Relaxed structures: MnNiTi2O6

One point defect at a time was put into MnNiTi2O6: Mn vacancy; Ti-on-Mn antisite. The perfect cell has 40 atoms. Its lattice was held, and the atoms relaxed.

A neutral Mn vacancy in MnNiTi2O6 (R3), 40-atom cell, spin-polarized, relaxed in PBE (Quantum ESPRESSO):
39
Lattice="5.0939 -2.9409 4.6914 0 5.8819 4.6914 -5.0939 -2.9409 4.6914" pbc="T T T"
Ti 0.004 -0.003 1.975
O -1.53 0.034 3.436
O 0.784 -1.38 3.467
O 0.797 1.41 3.467
Mn -2.578 -1.502 4.393
Mn 2.595 -1.504 4.447
Mn 0.011 3.002 4.436
Ni 0.01 0 4.87
O 1.857 -0.16 5.825
O -0.795 1.68 5.83
O -0.695 4.319 5.836
O -3.39 -2.796 5.926
O 1.694 -2.83 5.909
O -0.992 -1.519 5.92
O 4.106 -1.546 5.862
O -3.266 -0.056 5.879
O 1.608 2.864 5.917
Ti 0.005 -2.912 6.746
Ti -2.508 1.443 6.718
Ti 2.525 1.436 6.722
Ti 2.508 -1.503 7.381
Ti -2.524 -1.418 7.369
Ti 0.062 2.897 7.382
O 0.9 -1.75 8.147
O -1.936 0.118 8.119
O 1.046 1.604 8.133
O 0.706 -4.366 8.179
O -1.576 -2.817 8.215
O 3.207 0.061 8.19
O -4.179 1.47 8.222
O -1.656 2.761 8.184
O 3.339 2.883 8.226
Ni -0.001 -2.876 9.597
Ni -2.493 1.435 9.579
Ni 2.487 1.437 9.576
O -0.8 1.425 10.728
O -0.861 -1.398 10.756
O 1.623 -0.046 10.754
Ti 0.002 0.051 11.811

A neutral Ti-on-Mn antisite in MnNiTi2O6 (R3), 40-atom cell, spin-polarized, relaxed in PBE (Quantum ESPRESSO) (doubtful):
{"group": "R3", "cell": {"a": 10.188, "c": 14.074}, "sites": [["Mn", "9b", 0.1663, 0.334, 0.9785], ["Ni", "3a", 0, 0, 0.3512], ["Ni", "9b", 0.0016, 0.5015, 0.3519], ["O", "9b", 0.0044, 0.1682, 0.5821], ["O", "9b", 0.0076, 0.6566, 0.2448], ["O", "9b", 0.012, 0.1603, 0.2475], ["O", "9b", 0.0166, 0.3426, 0.0911], ["O", "9b", 0.0168, 0.8409, 0.0892], ["O", "9b", 0.1545, 0.144, 0.7505], ["O", "9b", 0.1578, 0.6741, 0.0872], ["O", "9b", 0.1766, 0.4898, 0.5806], ["Ti", "3a", 0, 0, 0.1472], ["Ti", "3a", 0, 0, 0.6463], ["Ti", "3a", 0, 0, 0.8577], ["Ti", "9b", 0.0036, 0.5049, 0.8517], ["Ti", "9b", 0.1654, 0.8317, 0.4783]]}
